Mg2ZnCdSi2O8 (C2/m)

This crystal was built from MgZnSiO4 (Imma; itself made from CdIn2O4 by substitution) by replacing 50% of the Zn by Cd in an ordered pattern.

PBEsol: plane-wave DFT (VASP), gave the structure
mBJ: DFT with a model potential (VASP), at the PBEsol geometry
MACE-MPA-0: machine-learned potential, relaxed for itself

Computing times, on virtual CPUs of a shared server
Method | k-points | One run
PBEsol (VASP) | 6×6×6 | 4.1 min on 4 CPUs
mBJ (VASP) | 6×6×6 | 3.9 min on 12 CPUs
MACE-MPA-0 | n/a | under 1 s on 1 CPU
One run is the wall time to compute the 14-atom cell from scratch, at fixed geometry with those k-points, plus any analysis of its bands, orbitals and charges, which differs between methods.

{"space_group": "C2/m (No. 12)", "abc_angstrom": [10.312, 5.702, 5.88], "angles": [90, 122.15, 90], "sites": [["O", "4i", 0.2514, 0, 0.2192], ["O", "8j", 0.4502, 0.2461, 0.1843], ["O", "4i", 0.7447, 0, 0.2023], ["Mg", "4i", 0.606, 0, 0.35], ["Si", "4e", 0.25, 0.25, 0], ["Cd", "2c", 0, 0, 0.5], ["Zn", "2a", 0, 0, 0]]}

Mg has 4 O at 1.96 to 2.15 Å; Zn has 6 O at 2.03 to 2.20 Å; Cd has 6 O at 2.19 to 2.26 Å.

Band gap (eV): PBEsol gives 2.20, mBJ gives 4.21
Formation energy (eV/atom): PBEsol gives −2.261, MACE-MPA-0 gives −2.285
Volume per atom (Å³): PBEsol gives 10.45, MACE-MPA-0 gives 10.77
Bulk modulus (GPa): MACE-MPA-0 gives 147
Harmonic-mean electron mass (m_e): PBEsol gives 0.325

In PBEsol the gap is indirect; the valence edge is mainly O p.

At 0 K, MACE-MPA-0 finds no imaginary vibration at the zone centre.